Cubic Mg7Sn from first principles

Mg7Sn was derived from Ag7Sn (Fm-3m) by replacing Ag by Mg.

Method
Structure relaxed by PBEsol in the program VASP. Also run on that structure: the hybrid HSE06 (VASP). Relaxed separately: the machine-learned potential SevenNet-0.

Computing times, on virtual CPUs of a shared Intel Xeon server
Method | k-points | One run
PBEsol (VASP) | 8×8×8 | 48 s on 1 CPU
r2SCAN (VASP) | 8×8×8 | 5 min on 1 CPU
HSE06 (VASP) | 6×6×6 | 1.8 min on 8 CPUs
SevenNet-0 | n/a | under 1 s on 1 CPU
One run is the wall time to compute the 8-atom cell from scratch, at fixed geometry with those k-points, plus any analysis of its bands, orbitals and charges, which differs between methods. HSE06 (VASP) takes its exact exchange from every second k-point along each axis.

HSE06 tends to make a metal's bands too wide and its moments too large, so a GGA is often nearer to measurement. The density of states is a broadened average over interpolated bands, and can be 20% or more from the value at the Fermi level itself.

Structure
The crystal is cubic (Fm-3m). Its primitive cell in POSCAR format:
Mg7Sn
1.0
0 4.4787 4.4787
4.4787 0 4.4787
4.4787 4.4787 0
Mg Sn
7 1
Direct
0 0 0
0.5 0 0
0.5 0 0.5
0 0.5 0.5
0 0.5 0
0.5 0.5 0
0 0 0.5
0.5 0.5 0.5

Properties
Property | Method and value
Formation energy (eV/atom) | PBEsol gives −0.064, SevenNet-0 gives −0.047
Volume per atom (Å³) | PBEsol gives 22.46, SevenNet-0 gives 22.91
Bulk modulus (GPa) | PBEsol gives 41, SevenNet-0 gives 37
Density of states at E_F (states/eV per atom) | PBEsol gives 0.39, HSE06 gives 0.29
Shear modulus (GPa) | PBEsol gives 16, SevenNet-0 gives 7
Debye temperature from elasticity (K) | PBEsol gives 287, SevenNet-0 gives 192
Highest phonon at Γ (cm⁻¹) | PBEsol gives 252, SevenNet-0 gives 199

It has no band gap in PBEsol. It has none in HSE06 either.

Stability
At 0 K, PBEsol finds no imaginary vibration at the zone centre.